Hexagonal ThIrPb from first principles

ThIrPb was built from ThCoSn (P-62m) by replacing Sn by Pb, then replacing Co by Ir.

How was it computed?
The DFT code relaxed the cell in r2SCAN, with the DFT code's soft PAW datasets, plane waves to 500 eV, Gaussian smearing of 0.1 eV. A copy was also relaxed with PBEsol and the machine-learned potential PET-OMat-S.

Computing times, on virtual CPUs of a shared Intel Xeon (Granite Rapids) server
Method | k-points | One run
r2SCAN | 5×5×9 | 2.8 min on 1 CPU
PBEsol | 5×5×9 | 97 s on 1 CPU
r2SCAN+rVV10 | 5×5×9 | 1.7 min on 1 CPU
PET-OMat-S | n/a | under 1 s on 1 CPU
One run is the wall time to compute the 9-atom cell from scratch, at fixed geometry with those k-points, plus any analysis of its bands, orbitals and charges, which differs between methods.

The density of states is a broadened average over interpolated bands, and can be 20% or more from the value at the Fermi level itself.

Where are the atoms?
{"space_group": "P-62m (No. 189)", "abc_angstrom": [7.696, 7.696, 4.134], "angles": [90, 90, 120], "sites": [["Ir", "2c", 0.3333, 0.6667, 0], ["Ir", "1b", 0, 0, 0.5], ["Pb", "3f", 0, 0.2552, 0], ["Th", "3g", 0, 0.591, 0.5]]}

What does the calculation predict?
Property | Method and value
Formation energy (eV/atom) | r2SCAN gives −0.743, PBEsol gives −0.621, PET-OMat-S gives −0.614
Volume per atom (Å³) | r2SCAN gives 23.56, PBEsol gives 22.93, PET-OMat-S gives 23.92
Bulk modulus (GPa) | PET-OMat-S gives 122
Density of states at E_F (states/eV per atom) | r2SCAN gives 0.23, PBEsol gives 0.26

It has no band gap in r2SCAN, and the states at the Fermi level are mainly Th d and Ir d.

What is known of its stability?
At 0 K, PET-OMat-S finds no imaginary vibration in a supercell of 18 atoms.